Relaxed structures from a DFT study of C on Nb's site in Nb2O5 (C2/c)

They can include metastable forms and reference structures, such as a clean host or a free molecule. Learned potentials proposed many of the starting structures, and made any amorphous part.

A periodic cell (CNb47O120, charge +3, atomic moments summing to 1.7 μB), relaxed in r2SCAN:
168
Lattice="-12.7944 0 -0.0595 -3.5454 7.3394 -10.813 -3.5454 -7.3394 -10.813" pbc="T T T"
O -17.713 -0.164 -20.958
O -7.316 0.64 -19.798
O -10.197 -0.363 -19.637
O -12.761 0.296 -19.184
C -6.497 1.233 -19.011
O -15.807 -0.293 -18.844
O -18.487 0.529 -18.327
O -11.726 -2.088 -18.241
Nb -16.281 1.316 -17.687
Nb -9.93 -1.217 -17.555
Nb -12.714 1.249 -17.637
Nb -6.446 -1.406 -17.481
O -8.159 -0.498 -17.501
O -14.52 1.977 -17.549
O -17.384 -2.102 -17.002
O -10.951 0.362 -16.947
O -17.358 2.796 -16.943
O -13.492 -0.297 -16.534
O -7.158 -2.85 -16.426
O -7.113 2.155 -16.406
O -16.408 0.231 -16.181
O -9.936 2.741 -16.051
O -9.921 -2.188 -16.016
O -12.453 -2.8 -15.552
O -12.433 2.054 -15.584
O -6.084 -0.406 -15.549
Nb -13.479 -1.23 -14.978
Nb -13.444 3.577 -14.973
Nb -10.666 -3.717 -14.871
O -15.249 -1.988 -14.919
Nb -17.034 -1.247 -14.944
O -8.858 0.443 -14.862
Nb -10.622 1.179 -14.89
Nb -7.062 1.156 -14.886
O -15.243 2.852 -14.924
Nb -16.998 3.585 -14.921
O -8.873 -4.46 -14.817
Nb -7.084 -3.78 -14.794
O -11.659 -0.357 -14.263
O -5.265 -2.822 -14.208
O -5.278 2.076 -14.222
O -11.72 4.553 -14.241
O -14.3 5.158 -13.915
O -14.179 0.306 -13.802
O -7.781 -2.172 -13.725
O -7.806 2.709 -13.719
O -14.216 -4.675 -13.618
O -17.045 -5.185 -13.395
O -17.025 -0.276 -13.405
O -10.665 2.179 -13.355
O -17.05 4.596 -13.397
O -10.658 -2.715 -13.35
O -13.166 -2.023 -12.94
O -13.192 2.842 -12.885
O -6.771 -4.55 -12.808
O -6.744 0.351 -12.838
O -6.779 5.248 -12.838
Nb -14.234 6.04 -12.369
Nb -11.385 -6.114 -12.188
Nb -4.914 -3.635 -12.176
Nb -14.053 -3.484 -12.229
Nb -7.737 -1.196 -12.183
Nb -11.283 -1.121 -12.211
O -9.52 -0.424 -12.167
Nb -14.179 1.265 -12.25
Nb -4.957 1.265 -12.161
O -15.963 1.988 -12.226
Nb -11.375 3.709 -12.209
Nb -7.801 3.689 -12.193
O -9.596 4.432 -12.182
Nb -4.972 6.127 -12.169
Nb -7.8 -6.088 -12.136
O -9.61 -5.394 -12.109
O -15.916 -2.993 -12.14
O -12.377 0.387 -11.569
O -12.499 -4.599 -11.497
O -5.961 -2.117 -11.512
O -5.986 2.804 -11.515
O -12.439 5.29 -11.492
O -14.894 -0.313 -11.094
O -14.899 4.648 -11.062
O -8.503 -2.732 -11.039
O -8.512 2.172 -11.01
O -8.502 7.035 -11.013
O -11.402 -2.16 -10.731
O -11.378 2.748 -10.665
O -11.498 -7.106 -10.631
O -4.871 -4.679 -10.649
O -4.949 0.273 -10.631
O -4.948 5.174 -10.617
O -14.327 -6.313 -10.413
O -13.944 -2.895 -10.184
O -13.892 2.078 -10.194
O -7.453 -5.243 -10.108
O -7.467 -0.365 -10.137
O -7.463 4.521 -10.139
Nb -5.709 -6.08 -9.481
O -10.285 -4.41 -9.495
Nb -12.101 -3.716 -9.471
Nb -8.531 -3.655 -9.471
O -3.892 -2.004 -9.471
Nb -14.918 -1.261 -9.543
O -10.297 0.456 -9.504
Nb -12.082 1.164 -9.52
Nb -8.499 1.172 -9.487
O -3.881 2.892 -9.471
Nb -14.892 3.614 -9.538
Nb -5.665 3.606 -9.463
Nb -11.929 5.968 -9.496
Nb -8.391 6.075 -9.464
Nb -5.673 -1.252 -9.449
O -10.212 5.292 -9.392
O -13.118 -0.369 -8.865
O -13.1 4.528 -8.887
O -6.699 -2.795 -8.809
O -6.7 2.079 -8.808
O -12.977 -5.18 -8.72
O -9.225 -2.126 -8.336
O -2.843 0.256 -8.309
O -9.222 2.703 -8.303
O -2.829 5.167 -8.314
O -2.892 -4.828 -8.174
O -12.044 -2.65 -7.978
O -12.084 2.159 -7.982
O -5.728 -5.154 -7.934
O -5.667 -0.283 -7.909
O -5.667 4.603 -7.929
O -14.607 -2.139 -7.507
O -14.604 2.8 -7.5
O -8.191 -4.501 -7.438
O -8.193 0.365 -7.432
Nb -6.425 -3.595 -6.756
O -4.589 -2.921 -6.807
Nb -12.764 -1.179 -6.807
Nb -9.229 -1.153 -6.78
O -11.007 -0.414 -6.762
Nb -6.393 1.265 -6.756
Nb -2.82 1.253 -6.78
O -4.607 1.977 -6.757
Nb -12.78 3.677 -6.818
Nb -9.22 3.704 -6.784
O -11.014 4.436 -6.81
Nb -2.812 -3.527 -6.589
O -13.834 0.347 -6.166
O -7.419 -2.058 -6.104
O -7.421 2.803 -6.094
O -9.921 -2.752 -5.677
O -3.554 -0.292 -5.591
O -9.954 2.204 -5.578
O -12.819 -2.183 -5.282
O -12.796 2.711 -5.278
O -6.395 0.291 -5.207
O -2.548 -2.829 -4.741
O -8.922 -0.344 -4.736
O -2.525 2.061 -4.706
O -5.34 -1.987 -4.069
Nb -7.123 -1.244 -4.069
O -11.728 0.439 -4.104
Nb -13.511 1.16 -4.114
Nb -9.958 1.194 -4.062
Nb -3.574 -1.216 -4.027
O -1.75 -0.375 -3.4
O -8.147 2.079 -3.354
O -4.283 0.296 -2.887
O -7.113 -0.292 -2.499
O -9.65 0.287 -2.041
O -12.433 -0.478 -1.414
O -2.433 0.35 -0.68

A periodic cell (CNb47O120, atomic moments summing to 0.9 μB), relaxed in r2SCAN:
168
Lattice="-12.7944 0 -0.0595 -3.5454 7.3394 -10.813 -3.5454 -7.3394 -10.813" pbc="T T T"
O -17.936 -0.037 -21.064
O -7.251 0.508 -20.467
O -10.177 -0.354 -19.667
O -12.752 0.277 -19.172
O -15.621 -0.321 -18.814
O -11.709 -2.079 -18.243
O -18.129 0.33 -18.145
Nb -16.408 1.237 -17.697
Nb -9.919 -1.187 -17.56
Nb -6.361 -1.154 -17.591
O -8.153 -0.428 -17.626
Nb -12.779 1.276 -17.628
O -14.541 1.932 -17.582
O -17.372 -2.111 -16.955
O -17.359 2.808 -16.963
O -10.95 0.35 -16.938
O -13.477 -0.315 -16.496
O -7.109 -2.729 -16.421
O -7.091 2.136 -16.429
O -16.317 0.266 -16.081
O -9.94 2.714 -16.057
O -9.904 -2.169 -16.028
O -12.444 -2.805 -15.553
O -12.462 2.054 -15.587
O -6.08 -0.389 -15.506
Nb -13.491 3.579 -14.961
Nb -10.644 -3.72 -14.877
Nb -7.061 -3.689 -14.891
O -15.254 -2.009 -14.898
Nb -17.016 -1.214 -14.947
Nb -13.477 -1.248 -14.945
O -8.869 0.439 -14.873
Nb -10.637 1.177 -14.906
Nb -7.075 1.176 -14.89
O -15.276 2.889 -14.936
Nb -17.072 3.613 -14.934
O -8.863 -4.428 -14.849
O -11.679 -0.365 -14.252
O -11.717 4.542 -14.252
O -5.268 -2.81 -14.201
O -5.286 2.062 -14.216
O -14.191 0.279 -13.763
O -14.256 5.161 -13.85
O -14.215 -4.666 -13.657
O -7.795 -2.16 -13.715
O -7.815 2.718 -13.715
O -17.051 -5.178 -13.397
O -10.654 -2.715 -13.354
O -17.041 -0.291 -13.369
O -10.678 2.177 -13.369
O -17.069 4.568 -13.378
O -13.192 -2.093 -12.887
O -13.202 2.825 -12.887
O -6.779 -4.533 -12.817
O -6.768 0.359 -12.82
O -6.804 5.256 -12.834
Nb -14.24 6.099 -12.322
Nb -11.383 -6.114 -12.199
Nb -7.779 -6.082 -12.206
Nb -14.105 -3.574 -12.19
Nb -4.953 -3.598 -12.211
Nb -7.771 -1.19 -12.175
Nb -11.318 -1.148 -12.195
O -9.551 -0.429 -12.166
Nb -14.196 1.253 -12.216
Nb -4.974 1.263 -12.159
O -15.976 1.983 -12.224
Nb -11.404 3.716 -12.223
Nb -7.822 3.697 -12.184
O -9.613 4.431 -12.198
Nb -5.013 6.12 -12.192
O -9.613 -5.401 -12.128
O -15.94 -2.978 -12.138
O -12.381 0.38 -11.561
O -12.466 -4.595 -11.501
O -5.967 -2.074 -11.511
O -5.997 2.811 -11.521
O -12.446 5.288 -11.508
O -14.885 -0.294 -11.05
O -8.481 -2.739 -11.021
O -8.519 2.18 -11.004
O -14.916 4.677 -11.047
O -8.509 7.047 -11.029
O -15.117 -5.475 -10.871
O -4.951 -4.609 -10.664
O -11.365 -2.165 -10.709
O -11.377 2.753 -10.681
O -11.508 -7.108 -10.647
O -4.969 0.295 -10.614
O -4.958 5.181 -10.63
C -15.382 -6.543 -10.245
O -13.902 -2.861 -10.169
O -13.886 2.109 -10.187
O -7.434 -5.267 -10.102
O -7.485 -0.36 -10.123
O -7.466 4.53 -10.142
Nb -5.677 -6.07 -9.507
O -10.273 -4.427 -9.499
Nb -12.112 -3.748 -9.459
Nb -8.524 -3.695 -9.462
O -3.903 -1.968 -9.47
Nb -14.908 -1.279 -9.501
Nb -5.689 -1.253 -9.45
O -10.301 0.475 -9.504
Nb -12.098 1.194 -9.508
Nb -8.514 1.18 -9.472
O -3.886 2.905 -9.483
Nb -5.677 3.622 -9.467
Nb -14.909 3.657 -9.511
Nb -11.916 5.983 -9.491
Nb -8.397 6.116 -9.474
O -10.201 5.28 -9.426
O -13.107 -0.343 -8.869
O -13.091 4.547 -8.873
O -6.685 -2.809 -8.801
O -6.7 2.086 -8.808
O -12.947 -5.221 -8.742
O -2.911 -4.529 -8.366
O -9.211 -2.147 -8.335
O -2.836 0.288 -8.315
O -9.218 2.721 -8.302
O -2.817 5.179 -8.319
O -12.043 -2.673 -7.968
O -12.075 2.181 -7.977
O -5.656 -5.184 -7.941
O -5.677 -0.276 -7.911
O -5.665 4.61 -7.937
O -8.187 -4.529 -7.454
O -14.577 -2.067 -7.504
O -14.595 2.815 -7.495
O -8.201 0.37 -7.435
Nb -2.802 -3.701 -6.85
Nb -6.379 -3.591 -6.762
Nb -12.806 -1.2 -6.806
Nb -9.245 -1.164 -6.785
O -11.012 -0.437 -6.797
Nb -6.394 1.272 -6.759
Nb -2.822 1.261 -6.774
O -4.612 1.995 -6.763
Nb -12.8 3.709 -6.794
Nb -9.218 3.733 -6.785
O -11.008 4.442 -6.801
O -4.621 -2.912 -6.742
O -13.826 0.369 -6.165
O -7.421 -2.069 -6.106
O -7.416 2.813 -6.101
O -9.939 -2.746 -5.667
O -3.554 -0.284 -5.629
O -9.941 2.206 -5.598
O -12.8 -2.161 -5.258
O -12.782 2.716 -5.27
O -6.399 0.293 -5.217
O -8.928 -0.348 -4.753
O -2.52 -2.801 -4.661
O -2.513 2.089 -4.729
O -5.352 -1.993 -4.066
Nb -7.122 -1.266 -4.083
Nb -3.545 -1.284 -4.1
O -11.729 0.457 -4.13
Nb -13.524 1.168 -4.115
Nb -9.955 1.191 -4.086
O -1.767 -0.365 -3.421
O -8.138 2.081 -3.376
O -4.275 0.287 -2.919
O -7.128 -0.299 -2.518
O -9.653 0.317 -2.066
O -12.477 -0.494 -1.542
O -2.453 0.359 -0.724

A periodic cell (CNb47O120, charge +2, atomic moments summing to 0.8 μB), relaxed in r2SCAN:
168
Lattice="-12.7944 0 -0.0595 -3.5454 7.3394 -10.813 -3.5454 -7.3394 -10.813" pbc="T T T"
O -7.291 0.631 -19.851
O -10.201 -0.361 -19.644
O -12.748 0.306 -19.157
C -6.456 1.218 -19.076
O -15.747 -0.298 -18.78
O -18.461 0.512 -18.373
O -11.736 -2.081 -18.25
Nb -16.269 1.327 -17.681
Nb -9.94 -1.199 -17.57
Nb -12.714 1.271 -17.613
Nb -6.442 -1.397 -17.507
O -8.158 -0.497 -17.528
O -14.518 2.006 -17.53
O -17.383 -2.099 -17.011
O -10.961 0.37 -16.947
O -17.359 2.799 -16.949
O -13.499 -0.279 -16.516
O -7.154 -2.842 -16.436
O -7.109 2.144 -16.426
O -16.417 0.244 -16.167
O -9.929 2.744 -16.059
O -9.925 -2.176 -16.033
O -12.451 -2.795 -15.564
O -6.093 -0.41 -15.556
O -12.443 2.104 -15.56
Nb -17.037 -1.243 -14.951
Nb -13.482 -1.233 -14.974
Nb -10.659 -3.71 -14.884
O -15.254 -1.989 -14.929
O -8.878 0.455 -14.883
Nb -7.088 1.144 -14.896
Nb -10.658 1.207 -14.877
O -15.247 2.88 -14.895
Nb -17.016 3.583 -14.925
Nb -13.469 3.651 -14.9
O -8.868 -4.455 -14.839
Nb -7.076 -3.779 -14.816
O -11.672 -0.352 -14.258
O -5.265 -2.823 -14.223
O -5.282 2.067 -14.231
O -11.682 4.553 -14.227
O -14.188 0.293 -13.792
O -7.782 -2.18 -13.73
O -7.805 2.703 -13.726
O -14.213 5.165 -13.735
O -14.213 -4.678 -13.631
O -17.048 -5.19 -13.411
O -10.65 -2.709 -13.36
O -17.031 -0.283 -13.405
O -17.087 4.574 -13.398
O -10.646 2.179 -13.344
O -13.165 -2.038 -12.937
O -6.752 0.349 -12.851
O -13.163 2.809 -12.865
O -6.809 5.241 -12.855
O -6.766 -4.55 -12.822
Nb -11.373 -6.117 -12.187
Nb -7.804 -6.084 -12.155
Nb -4.919 -3.643 -12.183
Nb -14.053 -3.503 -12.23
Nb -7.742 -1.201 -12.19
Nb -11.287 -1.133 -12.209
O -9.521 -0.429 -12.174
Nb -14.178 1.256 -12.242
Nb -4.962 1.266 -12.172
O -15.966 1.976 -12.225
Nb -11.389 3.731 -12.175
Nb -7.818 3.674 -12.192
O -9.589 4.43 -12.175
Nb -5.033 6.1 -12.177
Nb -14.27 6.207 -12.23
O -9.597 -5.366 -12.137
O -15.914 -3.008 -12.145
O -12.379 0.37 -11.564
O -12.494 -4.603 -11.5
O -5.958 -2.117 -11.522
O -5.99 2.802 -11.516
O -12.399 5.266 -11.499
O -14.895 -0.326 -11.095
O -14.931 4.594 -11.098
O -8.502 -2.731 -11.042
O -8.517 2.157 -11.014
O -8.514 7.056 -11.009
O -4.881 -4.679 -10.662
O -11.394 -2.168 -10.731
O -11.367 2.728 -10.651
O -11.445 -7.091 -10.631
O -14.364 -6.632 -10.582
O -4.953 0.269 -10.644
O -4.958 5.174 -10.61
O -13.938 -2.904 -10.182
O -13.888 2.06 -10.191
O -13.997 6.84 -10.175
O -7.45 -5.243 -10.117
O -7.468 -0.369 -10.144
O -7.476 4.528 -10.143
Nb -14.899 3.612 -9.569
Nb -5.702 -6.103 -9.485
O -10.283 -4.414 -9.501
Nb -12.109 -3.743 -9.476
Nb -8.527 -3.67 -9.482
O -3.891 -2.011 -9.472
Nb -14.914 -1.273 -9.544
Nb -5.67 -1.257 -9.461
O -10.295 0.439 -9.498
Nb -12.079 1.16 -9.519
Nb -8.503 1.163 -9.485
O -3.894 2.885 -9.463
Nb -5.673 3.607 -9.464
Nb -11.991 6.007 -9.474
Nb -8.436 6.074 -9.471
O -10.242 5.324 -9.421
O -13.119 -0.377 -8.869
O -13.111 4.516 -8.884
O -6.699 -2.794 -8.82
O -6.706 2.074 -8.815
O -12.952 -5.205 -8.717
O -9.225 -2.143 -8.33
O -2.841 0.252 -8.32
O -9.223 2.708 -8.315
O -2.844 5.143 -8.319
O -2.86 -4.84 -8.216
O -12.05 -2.662 -7.986
O -12.084 2.148 -7.976
O -5.718 -5.156 -7.948
O -5.669 -0.282 -7.923
O -5.682 4.603 -7.931
O -14.606 -2.147 -7.51
O -14.602 2.79 -7.493
O -8.188 -4.494 -7.442
O -8.195 0.363 -7.437
Nb -6.423 -3.597 -6.764
O -4.588 -2.923 -6.823
Nb -12.766 -1.191 -6.814
Nb -9.231 -1.161 -6.782
O -11.009 -0.42 -6.776
Nb -6.392 1.267 -6.765
Nb -2.819 1.252 -6.793
O -4.606 1.977 -6.768
Nb -12.788 3.671 -6.821
Nb -9.222 3.704 -6.792
O -11.017 4.428 -6.817
Nb -2.816 -3.552 -6.614
O -13.834 0.338 -6.172
O -7.419 -2.062 -6.111
O -7.416 2.809 -6.11
O -9.939 -2.704 -5.626
O -3.565 -0.295 -5.614
O -9.943 2.204 -5.594
O -12.815 -2.18 -5.277
O -12.801 2.705 -5.281
O -6.388 0.291 -5.222
O -2.555 -2.833 -4.763
O -8.905 -0.338 -4.747
O -2.524 2.052 -4.715
O -5.34 -1.995 -4.091
Nb -7.119 -1.245 -4.067
Nb -3.577 -1.222 -4.055
O -11.715 0.44 -4.112
Nb -13.507 1.144 -4.121
Nb -9.942 1.193 -4.072
O -1.764 -0.383 -3.422
O -8.134 2.098 -3.381
O -4.28 0.288 -2.899
O -7.066 -0.281 -2.51
O -9.576 0.311 -2.101
O -12.524 -0.482 -1.493
O -2.451 0.349 -0.682

A periodic cell (CNb19O50, charge +3, atomic moments summing to 1.7 μB), relaxed in r2SCAN:
70
Lattice="6.3972 -7.3394 0.0298 -7.8231 -2.4465 5.3619 -4.9713 -7.3394 -5.4214" pbc="T T T"
Nb -3.45 -11.071 -4.17
Nb -0.561 -13.556 -4.081
O -5.004 -6.992 -4.122
C -3.79 -7.251 -3.772
O -1.738 -10.139 -3.451
O -1.683 -14.996 -3.378
O 2.232 -11.992 -2.899
O -4.3 -9.636 -2.923
O -0.573 -12.485 -2.623
O -7.092 -10.078 -2.507
O -0.755 -7.61 -2.515
O -3.496 -7.132 -2.46
O -3.134 -11.848 -2.117
O 3.187 -9.479 -2.035
Nb -1.28 -5.996 -1.459
Nb -1.312 -10.935 -1.404
O 0.486 -10.253 -1.415
Nb -4.313 -8.714 -1.357
Nb -7.839 -8.539 -1.399
O -6.065 -7.846 -1.377
Nb -4.12 -13.206 -1.342
O -5.997 -12.786 -1.259
Nb 2.261 -6.089 -1.323
O 0.447 -5.323 -1.222
Nb 2.257 -10.778 -0.932
O -2.457 -9.458 -0.768
O -2.59 -14.365 -0.675
O -8.875 -11.845 -0.708
O 3.994 -7.018 -0.686
O -2.431 -4.522 -0.689
O -5.052 -10.183 -0.256
O -4.932 -5.185 -0.301
O 1.425 -2.739 -0.266
O 1.448 -7.596 -0.147
O -7.814 -14.484 0.052
O -1.398 -11.98 0.055
O -1.52 -7.073 0.052
O -7.97 -9.498 0.169
O -1.399 -2.202 0.165
O -3.976 -7.734 0.573
O -3.941 -12.607 0.651
O 2.575 -5.291 0.72
O -10.705 -10.082 0.79
O -3.941 -2.739 0.768
O -5.743 -14.218 1.273
Nb -8.477 -11.053 1.303
O -0.346 -9.317 1.277
Nb -2.117 -8.55 1.261
O -6.714 -6.881 1.261
Nb -8.521 -6.206 1.299
Nb -4.941 -6.176 1.253
O -6.749 -11.764 1.376
Nb -4.927 -11.014 1.391
O -0.27 -4.517 1.418
Nb -1.992 -3.741 1.387
Nb 1.347 -8.429 1.466
O -3.184 -10.119 1.955
O -3.135 -5.226 1.973
O -9.425 -7.638 2.078
O -5.68 -4.593 2.401
O -5.705 -9.515 2.497
O 0.65 -7.051 2.638
O -2.127 -7.563 2.795
O -8.474 -5.103 2.777
O -4.64 -6.974 3.311
O -4.663 -2.079 3.353
Nb -5.672 -3.65 3.932
Nb -2.755 -11.002 3.996
O -1.042 -10.199 3.99
Nb -2.841 -6.061 3.99

A periodic cell (CNb19O50, charge +3, net moment 2 μB), relaxed in HSE06:
70
Lattice="6.3972 -7.3394 0.0298 -7.8231 -2.4465 5.3619 -4.9713 -7.3394 -5.4214" pbc="T T T"
Nb -0.801 -13.419 -4.074
Nb -3.502 -10.962 -4.133
O -5.282 -6.616 -3.587
O -1.729 -10.07 -3.476
O -1.715 -14.971 -3.375
O -4.245 -9.481 -2.916
C -4.447 -6.072 -2.8
O 2.067 -12.15 -2.699
O -0.895 -7.566 -2.673
O -0.812 -12.414 -2.615
O -7.157 -10.03 -2.637
O -3.245 -11.799 -2.117
O -3.658 -6.82 -2.091
O 3.193 -9.492 -2.046
Nb -1.321 -5.981 -1.47
Nb -4.112 -13.244 -1.406
Nb -1.368 -10.887 -1.402
O 0.433 -10.279 -1.37
Nb -7.885 -8.556 -1.431
Nb 2.251 -6.101 -1.373
O -5.979 -12.887 -1.318
Nb -4.349 -8.715 -1.32
O -6.12 -7.963 -1.301
O 0.429 -5.437 -1.292
Nb 2.22 -10.854 -1.143
O -2.492 -9.416 -0.784
O -2.561 -14.364 -0.695
O -8.85 -11.882 -0.732
O 3.993 -6.993 -0.681
O -2.403 -4.519 -0.69
O -5.001 -10.185 -0.227
O -4.914 -5.165 -0.181
O 1.477 -2.654 -0.205
O 1.493 -7.57 -0.111
O -7.798 -14.452 0.046
O -1.473 -11.912 0.016
O -1.531 -7.083 -0.011
O -8.021 -9.564 0.073
O -1.417 -2.154 0.098
O -10.809 -8.722 0.406
O -3.985 -12.645 0.617
O -10.682 -9.888 0.617
O -3.982 -7.732 0.585
O -3.953 -2.77 0.611
O 2.487 -5.189 0.689
Nb -2.124 -8.507 1.222
Nb -8.37 -11.1 1.279
O -0.353 -9.211 1.267
O -6.719 -6.795 1.258
Nb -8.516 -6.153 1.292
Nb -4.929 -6.204 1.26
Nb -2.096 -3.724 1.316
O -6.673 -11.728 1.411
Nb -4.819 -11.052 1.37
Nb 1.392 -8.495 1.394
O -0.308 -4.323 1.351
O -3.18 -10.096 1.91
O -3.137 -5.207 1.984
O -9.359 -7.546 2.107
O -5.707 -4.622 2.355
O -5.65 -9.541 2.521
O 0.75 -7.071 2.62
O -2.161 -7.568 2.738
O -8.515 -5.033 2.707
O -4.638 -6.993 3.325
O -4.681 -2.143 3.302
Nb -5.638 -3.731 3.835
Nb -2.763 -10.968 4.004
O -1.002 -10.308 4.015
Nb -2.825 -6.1 3.993

A periodic cell (CNb19O50, charge +2, net moment 1 μB), relaxed in HSE06:
70
Lattice="6.3972 -7.3394 0.0298 -7.8231 -2.4465 5.3619 -4.9713 -7.3394 -5.4214" pbc="T T T"
Nb -3.501 -10.959 -4.152
Nb -0.772 -13.407 -4.074
O -5.23 -6.606 -3.63
O -1.739 -10.076 -3.466
O -1.7 -14.949 -3.398
O -4.252 -9.484 -2.9
C -4.391 -6.068 -2.848
O 2.1 -12.145 -2.714
O -0.792 -12.413 -2.605
O -7.125 -10.013 -2.637
O -0.851 -7.563 -2.62
O -3.243 -11.804 -2.105
O 3.156 -9.486 -2.052
O -3.612 -6.815 -2.12
Nb -4.116 -13.253 -1.406
Nb -1.392 -10.885 -1.398
O 0.419 -10.281 -1.378
Nb -7.869 -8.546 -1.441
Nb 2.241 -6.093 -1.361
Nb -1.328 -5.97 -1.445
O -5.97 -12.883 -1.31
Nb -4.344 -8.676 -1.327
O -6.103 -7.914 -1.328
O 0.424 -5.418 -1.274
Nb 2.192 -10.867 -1.136
O -2.499 -9.402 -0.788
O -2.567 -14.36 -0.691
O -8.795 -11.904 -0.728
O 3.972 -6.99 -0.681
O -2.41 -4.509 -0.688
O -5.009 -10.145 -0.227
O 1.439 -2.708 -0.236
O 1.485 -7.561 -0.12
O -4.93 -5.129 -0.145
O -1.482 -11.899 0.026
O -1.541 -7.069 0
O -7.785 -14.459 0.054
O -7.948 -9.532 0.064
O -1.433 -2.15 0.093
O -10.784 -9.101 0.221
O -4.001 -12.635 0.62
O -10.416 -10.292 0.554
O -3.994 -7.685 0.614
O -3.956 -2.757 0.603
O 2.497 -5.187 0.695
Nb -2.17 -8.502 1.247
Nb -8.445 -11.051 1.291
Nb -4.885 -11.048 1.349
O -0.363 -9.191 1.262
O -6.73 -6.756 1.279
Nb -8.56 -6.167 1.289
Nb -4.962 -6.143 1.333
Nb -2.093 -3.717 1.323
O -6.708 -11.689 1.377
Nb 1.378 -8.497 1.387
O -0.314 -4.324 1.36
O -3.213 -10.086 1.907
O -3.108 -5.198 1.993
O -9.359 -7.571 2.104
O -5.665 -9.526 2.525
O -5.631 -4.623 2.526
O 0.75 -7.062 2.607
O -2.151 -7.57 2.746
O -8.564 -5.049 2.701
O -4.626 -2.109 3.244
O -4.619 -7.002 3.337
Nb -2.842 -10.985 3.983
O -1.095 -10.298 3.951
Nb -2.839 -6.064 4.02
Nb -5.702 -3.563 3.956

A periodic cell (CNb19O50, charge +1), relaxed in HSE06:
70
Lattice="6.3972 -7.3394 0.0298 -7.8231 -2.4465 5.3619 -4.9713 -7.3394 -5.4214" pbc="T T T"
O 1.279 -13.939 -4.315
Nb -0.652 -13.467 -4.12
Nb -3.48 -11.017 -4.039
O -1.688 -15.005 -3.394
O -1.69 -10.119 -3.37
O -4.175 -9.554 -2.817
O -3.443 -4.531 -2.814
O -0.847 -7.498 -2.72
O -0.674 -12.537 -2.617
O -7.141 -10.052 -2.594
O -3.195 -11.977 -1.991
O 3.184 -9.398 -1.912
O -3.235 -7.072 -1.77
O -6.052 -12.794 -1.365
Nb -1.421 -11 -1.376
O 0.45 -10.509 -1.43
Nb -7.845 -8.534 -1.412
O -6.069 -7.913 -1.367
O 0.316 -5.489 -1.378
Nb -4.25 -13.469 -1.311
Nb -4.244 -8.543 -1.339
Nb -1.522 -6.184 -1.329
Nb 2.104 -6.045 -1.311
Nb 2.275 -10.981 -1.215
O -8.881 -11.823 -0.66
O -2.393 -9.507 -0.678
O 3.977 -6.979 -0.657
O -2.525 -14.405 -0.622
O -2.383 -4.579 -0.559
O -4.89 -5.227 -0.159
O -5.2 -15.059 -0.148
O -4.955 -10.072 -0.112
O 1.478 -7.59 -0.099
O 1.48 -2.681 -0.095
O -7.906 -14.332 0.089
O -1.45 -11.987 0.135
O -7.944 -9.553 0.079
O -1.411 -7.099 0.196
O -1.408 -2.169 0.175
O -10.927 -9.754 0.418
C -11.784 -8.809 0.402
O -3.918 -2.811 0.591
O -3.963 -12.567 0.666
O -3.952 -7.721 0.745
O 2.494 -5.23 0.716
Nb -8.418 -11.096 1.273
O -0.312 -9.232 1.339
O -6.801 -6.808 1.321
Nb -4.972 -6.196 1.344
Nb -8.556 -6.076 1.295
O -6.721 -11.714 1.429
Nb -4.88 -10.997 1.385
Nb -2.12 -8.596 1.374
Nb 1.473 -8.579 1.378
O -0.299 -4.357 1.396
Nb -2.075 -3.743 1.363
O -3.163 -10.135 1.998
O -3.165 -5.225 2.026
O -9.972 -7.38 2.232
O -5.666 -4.649 2.527
O -5.653 -9.514 2.582
O 0.752 -7.111 2.622
O -2.174 -7.611 2.849
O -8.559 -5.131 2.777
O -4.652 -2.143 3.305
O -4.68 -6.981 3.376
O -1.107 -10.357 3.882
Nb -2.886 -6.04 4.009
Nb -5.719 -3.626 3.98
Nb -2.896 -10.975 4.08

A periodic cell (CNb19O50, net moment 1 μB), relaxed in HSE06:
70
Lattice="6.3972 -7.3394 0.0298 -7.8231 -2.4465 5.3619 -4.9713 -7.3394 -5.4214" pbc="T T T"
O -5.236 -6.789 -4.232
Nb -0.815 -13.428 -4.089
Nb -3.542 -10.955 -4.045
O -1.696 -10.122 -3.416
O -1.69 -14.983 -3.344
O -4.182 -9.499 -2.858
O 2.112 -11.865 -2.811
O -0.709 -12.48 -2.604
O -7.125 -10.054 -2.562
O -0.776 -7.63 -2.634
O -3.246 -11.884 -2.077
O 3.235 -9.425 -1.989
O -3.234 -7.043 -1.824
Nb -1.501 -6.095 -1.454
Nb -4.144 -13.333 -1.357
Nb 2.213 -11.025 -1.36
Nb -1.357 -10.915 -1.358
Nb -7.839 -8.555 -1.371
O -6.002 -12.869 -1.307
O 0.376 -10.287 -1.3
Nb -4.213 -8.507 -1.337
O -6.069 -7.923 -1.329
Nb 2.14 -6.085 -1.341
O 0.37 -5.509 -1.3
O -2.527 -14.392 -0.662
O -8.852 -11.851 -0.681
O -2.437 -9.449 -0.682
O 3.979 -6.985 -0.666
O -2.411 -4.552 -0.667
O -4.932 -10.099 -0.152
O 1.512 -7.592 -0.086
O -4.905 -5.179 -0.149
O 1.483 -2.642 -0.124
O -5.216 -15.269 0.032
O -1.435 -11.978 0.05
O -7.859 -14.381 0.083
O -7.97 -9.56 0.123
O -1.422 -7.07 0.135
O -1.42 -2.158 0.149
O -10.959 -9.799 0.593
C -11.937 -8.982 0.611
O -3.947 -12.625 0.652
O -3.956 -7.711 0.693
O 2.475 -5.21 0.73
O -3.906 -2.741 0.768
Nb -8.352 -11.142 1.31
Nb -2.076 -8.508 1.286
O -6.714 -6.803 1.299
Nb -8.544 -6.173 1.337
Nb -4.946 -6.185 1.317
Nb -2.155 -3.686 1.347
O -6.653 -11.746 1.407
Nb -4.794 -11.002 1.366
O -0.321 -9.242 1.354
Nb 1.464 -8.588 1.391
O -0.331 -4.301 1.361
O -3.146 -10.097 1.961
O -3.135 -5.208 2.025
O -9.345 -7.607 2.117
O -5.659 -9.53 2.545
O -5.665 -4.622 2.481
O 0.77 -7.097 2.656
O -2.161 -7.58 2.816
O -8.522 -5.091 2.759
O -4.661 -6.981 3.377
O -4.662 -2.125 3.378
O -1.07 -10.341 3.939
Nb -5.695 -3.654 3.939
Nb -2.885 -10.991 4.035
Nb -2.862 -6.073 4.01
